Computed properties of Cr5FeSe3Te3 (P3m1)

The starting structure is that of CrTe (P6_3/mmc), with 1/2 of the Te replaced by Se and 1/6 of the Cr replaced by Fe in one ordered arrangement.

How was it computed?
VASP relaxed the cell in PBEsol, with PBE PAW potentials (Cr_pv, Fe, Se, Te), a 500 eV cutoff, Gaussian smearing of 0.1 eV. That geometry also served for r2SCAN (VASP). A copy was also relaxed with the machine-learned potential PET-OMat-S.

Computing times, on virtual CPUs of a shared server
Method | k-points | One run
PBEsol (VASP) | 9×9×2 | 5.5 min on 8 CPUs
r2SCAN (VASP) | 9×9×2 | 15 min on 4 CPUs
PET-OMat-S | n/a | under 1 s on 1 CPU
One run is the wall time to compute the 12-atom cell from scratch, at fixed geometry with those k-points, plus any analysis of its bands, orbitals and charges, which differs between methods.

Bulk Cr5FeSe3Te3 was computed with parallel spins. At its relaxed geometry under PBEsol, one antiparallel start ends about 50 meV per magnetic atom higher, and no other order was tried. The k-mesh alone can make changes of about 3% in the density of states, so its trend here is hardly resolved.

What does the calculation predict?
Formation energy (eV/atom): PBEsol gives −0.047, PET-OMat-S gives −0.113
Spin moment per atom (μB): PBEsol gives 1.48, r2SCAN gives 1.79
Volume per atom (Å³): PBEsol gives 18.43, PET-OMat-S gives 20.82
Bulk modulus (GPa): PET-OMat-S gives 57

It has no band gap in PBEsol, and the states at the Fermi level are mainly Cr d.

What is known of its stability?
At 0 K, PET-OMat-S finds no imaginary vibration in a supercell of 48 atoms.

Where are the atoms?
The crystal is trigonal (P3m1). Its primitive cell in POSCAR format:
Cr5FeSe3Te3
1.0
-1.9188 -3.3235 0
3.8376 0 0
0 0 17.3356
Cr Fe Se Te
5 1 3 3
Direct
0 0 0.993
0 0 0.1738
0 0 0.3561
0 0 0.6465
0 0 0.8294
0 0 0.5013
0.6667 0.3333 0.4348
0.3333 0.6667 0.5675
0.3333 0.6667 0.9114
0.6667 0.3333 0.0832
0.3333 0.6667 0.2643
0.6667 0.3333 0.7388